Relaxed structures: NbNi2Sn

In NbNi2Sn, one Sn atom in 8 was replaced by Ga or In. All runs used one cell of 32 atoms, in which the atoms and the lattice relaxed.

Ga substituting for Sn in NbNi2Sn (Fm-3m), 1 in 8, relaxed in r2SCAN:
{"group": "Fm-3m", "cell": {"a": 12.251}, "sites": [["Ga", "4a", 0, 0, 0], ["Nb", "8c", 0.25, 0.25, 0.25], ["Nb", "24e", 0, 0, 0.2505], ["Ni", "32f", 0.1166, 0.1166, 0.1166], ["Ni", "32f", 0.127, 0.127, 0.373], ["Sn", "4b", 0, 0, 0.5], ["Sn", "24d", 0, 0.25, 0.25]]}

Ga substituting for Sn in NbNi2Sn (Fm-3m), 1 in 8, relaxed in PBEsol:
{"group": "Fm-3m", "cell": {"a": 12.193}, "sites": [["Ga", "4a", 0, 0, 0], ["Nb", "8c", 0.25, 0.25, 0.25], ["Nb", "24e", 0, 0, 0.2518], ["Ni", "32f", 0.1158, 0.1158, 0.1158], ["Ni", "32f", 0.1277, 0.1277, 0.3723], ["Sn", "4b", 0, 0, 0.5], ["Sn", "24d", 0, 0.25, 0.25]]}

Ga substituting for Sn in NbNi2Sn (Fm-3m), 1 in 8, relaxed in r2SCAN+rVV10:
{"group": "Fm-3m", "cell": {"a": 12.212}, "sites": [["Ga", "4a", 0, 0, 0], ["Nb", "8c", 0.25, 0.25, 0.25], ["Nb", "24e", 0, 0, 0.2506], ["Ni", "32f", 0.1167, 0.1167, 0.1167], ["Ni", "32f", 0.127, 0.127, 0.373], ["Sn", "4b", 0, 0, 0.5], ["Sn", "24d", 0, 0.25, 0.25]]}

In substituting for Sn in NbNi2Sn (Fm-3m), 1 in 8, relaxed in r2SCAN:
{"group": "Fm-3m", "cell": {"a": 12.294}, "sites": [["In", "4a", 0, 0, 0], ["Nb", "8c", 0.25, 0.25, 0.25], ["Nb", "24e", 0, 0, 0.2485], ["Ni", "32f", 0.1245, 0.1245, 0.3755], ["Ni", "32f", 0.1266, 0.1266, 0.1266], ["Sn", "4b", 0, 0, 0.5], ["Sn", "24d", 0, 0.25, 0.25]]}

In substituting for Sn in NbNi2Sn (Fm-3m), 1 in 8, relaxed in PBEsol:
{"group": "Fm-3m", "cell": {"a": 12.234}, "sites": [["In", "4a", 0, 0, 0], ["Nb", "8c", 0.25, 0.25, 0.25], ["Nb", "24e", 0, 0, 0.2482], ["Ni", "32f", 0.1242, 0.1242, 0.3758], ["Ni", "32f", 0.1267, 0.1267, 0.1267], ["Sn", "4b", 0, 0, 0.5], ["Sn", "24d", 0, 0.25, 0.25]]}

In substituting for Sn in NbNi2Sn (Fm-3m), 1 in 8, relaxed in r2SCAN+rVV10:
{"group": "Fm-3m", "cell": {"a": 12.255}, "sites": [["In", "4a", 0, 0, 0], ["Nb", "8c", 0.25, 0.25, 0.25], ["Nb", "24e", 0, 0, 0.2485], ["Ni", "32f", 0.1245, 0.1245, 0.3755], ["Ni", "32f", 0.1266, 0.1266, 0.1266], ["Sn", "4b", 0, 0, 0.5], ["Sn", "24d", 0, 0.25, 0.25]]}
